Relaxed structures: AuCuSn3

Films of AuCuSn3 were cut with (010), (100) or (110) faces. Each has the bulk's composition, and bare surfaces. Indices refer to the conventional cell of the ordered crystal (P-1). The in-plane lattice was held at the bulk's, and all atoms relaxed.

The (010) surface of AuCuSn3 (P-1), 13.8 Å film, relaxed in PBEsol:
20
Lattice="3.9839 -0.0009 0 -0.0113 7.6924 0 0 0 25.3188" pbc="T T F"
Sn 0.024 5.296 6.737
Sn 2.02 0.591 7.078
Au 2.017 3.404 7.392
Cu 0.017 7.237 8.578
Sn 0.026 2.27 9.102
Sn 2.012 5.449 9.352
Cu 2.02 0.518 9.88
Au 0.027 4.241 11.206
Sn 0.018 7.122 11.339
Sn 2.019 2.34 11.926
Sn 2.01 5.613 13.393
Sn 0.028 0.832 13.979
Au 0.019 3.713 14.113
Cu 2.009 7.435 15.439
Sn 2.017 2.504 15.967
Sn 0.019 5.684 16.217
Cu 0.028 0.717 16.741
Au 2.012 4.549 17.927
Sn 2.009 7.362 18.241
Sn 0.022 2.658 18.582

The (100) surface of AuCuSn3 (P-1), 7.7 Å film, relaxed in PBEsol:
20
Lattice="7.6924 0.0014 0 -0.1319 7.1596 0 0 0 20.27" pbc="T T F"
Sn 2.104 0.791 6.738
Sn 0.987 4.933 7.221
Sn 6.868 0.124 7.825
Cu 0.293 2.471 7.854
Sn 5.546 3.412 7.978
Au 4.22 0.916 8.446
Au 3.6 5.306 8.492
Sn 2.364 2.873 9.372
Cu 7.484 3.728 10.017
Sn 1.549 6.389 9.973
Cu 0.086 1.251 10.253
Sn 5.889 5.749 10.297
Sn 5.206 2.106 10.898
Au 3.35 4.063 11.824
Au 3.838 6.833 11.778
Sn 2.024 1.567 12.292
Cu 7.277 2.508 12.416
Sn 0.703 4.855 12.445
Sn 6.583 0.046 13.049
Sn 5.466 4.188 13.532

The (110) surface of AuCuSn3 (P-1), 7.6 Å film, relaxed in PBEsol:
20
Lattice="7.6924 0.0023 0 -0.1261 7.1739 0 0 0 20.2227" pbc="T T F"
Sn 2.094 0.762 6.719
Sn 0.977 4.914 7.204
Sn 6.86 0.101 7.804
Cu 0.283 2.449 7.832
Sn 5.533 3.383 7.957
Au 4.209 0.882 8.429
Au 3.591 5.284 8.47
Sn 2.356 2.849 9.348
Cu 7.474 3.707 9.992
Sn 1.548 6.379 9.954
Cu 0.082 1.229 10.231
Sn 5.882 5.731 10.269
Sn 5.2 2.088 10.875
Au 3.346 4.054 11.794
Au 3.839 6.826 11.753
Sn 2.023 1.553 12.266
Cu 7.273 2.487 12.391
Sn 0.696 4.836 12.419
Sn 6.579 0.022 13.018
Sn 5.462 4.174 13.504
